Relaxed structures: NiCuSb2

Films of NiCuSb2 were cut with (10-10) or (11-20) faces. Each has the bulk's composition, and bare surfaces. The in-plane lattice was held at the bulk's, and all atoms relaxed.

NiCuSb2 (P-3m1), relaxed in LDA (CP2K):
{"group": "P-3m1", "cell": {"a": 4.031, "c": 5.006}, "sites": [["Cu", "1a", 0, 0, 0], ["Ni", "1b", 0, 0, 0.5], ["Sb", "2d", "1/3", "2/3", 0.2703]]}

The (10-10) surface of NiCuSb2 (P-3m1), 14.0 Å film, relaxed in LDA (CP2K):
16
Lattice="4.0307 0 0 0 5.006 0 0 0 25.8479" pbc="T T F"
Sb 0 1.362 6.681
Cu 2.015 4.975 7.745
Ni 2.015 2.419 7.851
Sb 0 3.652 8.743
Sb 2.015 1.317 10.108
Ni 0 2.49 11.197
Cu 0 4.99 11.179
Sb 2.015 3.66 12.305
Sb 0 1.346 13.542
Cu 2.015 0.016 14.669
Ni 2.015 2.516 14.651
Sb 0 3.689 15.74
Sb 2.015 1.354 17.104
Ni 0 2.587 17.997
Cu 0 0.031 18.103
Sb 2.015 3.644 19.167

The (11-20) surface of NiCuSb2 (P-3m1), 14.2 Å film, relaxed in r2SCAN (VASP):
28
Lattice="5.1085 0 0 0 7.038 0 0 0 25.1381" pbc="T T F"
Sb 3.583 1.237 6.451
Sb 1.526 5.801 6.451
Cu 0 3.519 6.715
Ni 2.554 3.519 6.747
Cu 0 0 8.302
Sb 1.385 2.264 8.532
Sb 3.724 4.774 8.532
Ni 2.554 0 8.585
Sb 3.729 1.167 10.546
Cu 0 3.519 10.546
Ni 2.554 3.519 10.535
Sb 1.379 5.871 10.546
Cu 0 0 12.569
Ni 2.554 0 12.569
Sb 1.428 2.341 12.569
Sb 3.68 4.697 12.569
Sb 3.729 1.167 14.592
Cu 0 3.519 14.593
Ni 2.554 3.519 14.603
Sb 1.379 5.871 14.592
Ni 2.554 0 16.554
Sb 1.385 2.264 16.606
Sb 3.724 4.774 16.606
Cu 0 0 16.836
Cu 0 3.519 18.423
Ni 2.554 3.519 18.391
Sb 3.583 1.237 18.687
Sb 1.526 5.801 18.687

The (11-20) surface of NiCuSb2 (P-3m1), 14.2 Å film, relaxed in PBEsol (VASP):
28
Lattice="5.0459 0 0 0 7.0079 0 0 0 25.1381" pbc="T T F"
Sb 3.564 1.225 6.489
Sb 1.481 5.783 6.489
Cu 0 3.504 6.706
Ni 2.523 3.504 6.752
Cu 0 0 8.365
Sb 1.354 2.263 8.55
Sb 3.691 4.745 8.55
Ni 2.523 0 8.595
Ni 2.523 3.504 10.541
Sb 3.696 1.163 10.554
Cu 0 3.504 10.551
Sb 1.35 5.845 10.554
Cu 0 0 12.569
Ni 2.523 0 12.569
Sb 1.391 2.332 12.569
Sb 3.655 4.676 12.569
Sb 3.696 1.163 14.584
Cu 0 3.504 14.587
Ni 2.523 3.504 14.597
Sb 1.35 5.845 14.584
Ni 2.523 0 16.543
Sb 1.354 2.263 16.588
Sb 3.691 4.745 16.588
Cu 0 0 16.773
Cu 0 3.504 18.432
Ni 2.523 3.504 18.386
Sb 3.564 1.225 18.65
Sb 1.481 5.783 18.65

The (11-20) surface of NiCuSb2 (P-3m1), 14.2 Å film, relaxed in LDA (CP2K):
28
Lattice="5.006 0 0 0 6.9813 0 0 0 25.1381" pbc="T T F"
Sb 3.552 1.226 6.504
Sb 1.454 5.755 6.504
Cu 0 3.491 6.734
Ni 2.503 3.491 6.798
Cu 0 0 8.389
Ni 2.503 0 8.614
Sb 1.338 2.248 8.572
Sb 3.668 4.733 8.572
Sb 3.673 1.161 10.562
Cu 0 3.491 10.559
Ni 2.503 3.491 10.555
Sb 1.333 5.82 10.562
Cu 0 0 12.569
Ni 2.503 0 12.569
Sb 1.372 2.321 12.569
Sb 3.634 4.66 12.569
Sb 3.673 1.161 14.576
Cu 0 3.491 14.58
Ni 2.503 3.491 14.584
Sb 1.333 5.82 14.576
Ni 2.503 0 16.524
Sb 1.338 2.248 16.566
Sb 3.668 4.733 16.566
Cu 0 0 16.749
Ni 2.503 3.491 18.341
Cu 0 3.491 18.404
Sb 3.552 1.226 18.634
Sb 1.454 5.755 18.634
